Crystal record: Be2Zn4S3Se3 (Cm)

The starting structure is that of ZnS (F-43m), with 1/2 of the S replaced by Se and 1/3 of the Zn replaced by Be in one ordered arrangement.

PBEsol: plane-wave DFT (VASP), gave the structure
HSE06@PBE: hybrid DFT (GPAW), at the PBEsol geometry
PET-OMat-S: machine-learned potential, relaxed for itself
GLLB-SC: DFT with a model potential (GPAW), at the PBEsol geometry

Computing times, on virtual CPUs of a shared server
Method | k-points | One run
PBEsol (VASP) | 7×4×7 | not given
GLLB-SC (GPAW) | 7×4×7 | 9.8 min on 2 CPUs
HSE06@PBE (GPAW) | 4×2×4 | 6.7 min on 4 CPUs
PET-OMat-S | n/a | under 1 s on 1 CPU
One run is the wall time to compute the 12-atom cell from scratch, at fixed geometry with those k-points, plus any analysis of its bands, orbitals and charges, which differs between methods.

The formation energy's elemental references include the S8 molecule.

The crystal is monoclinic (Cm). Its primitive cell in extended XYZ format, in Å:
12
Lattice="0 3.7654 0 -1.7296 0 7.3414 8.2149 -1.8827 -0.0002" pbc="T T T"
Be 0.028 0 0.14
Be 2.066 1.883 2.377
S 0.567 1.883 3.859
S 6.61 1.883 1.46
S 1.134 1.883 0.435
Zn -0.732 0 3.596
Zn 5.28 0 1.243
Zn 1.085 1.883 6.141
Zn 4.335 0 4.863
Se 3.312 0 2.663
Se 2.525 0 6.428
Se 5.783 1.883 5.334

Property | Method and value
Band gap (eV) | PBEsol gives 2.14, HSE06@PBE gives 3.33, GLLB-SC gives 3.65
Formation energy (eV/atom) | PBEsol gives −0.776, PET-OMat-S gives −0.786
Volume per atom (Å³) | PBEsol gives 18.92, PET-OMat-S gives 19.75
Bulk modulus (GPa) | PET-OMat-S gives 67
Harmonic-mean electron mass (m_e) | PBEsol gives 0.182

In PBEsol the gap is direct; the conduction edge is mainly Zn s and S s.

At 0 K, PET-OMat-S finds no imaginary vibration in a supercell of 24 atoms.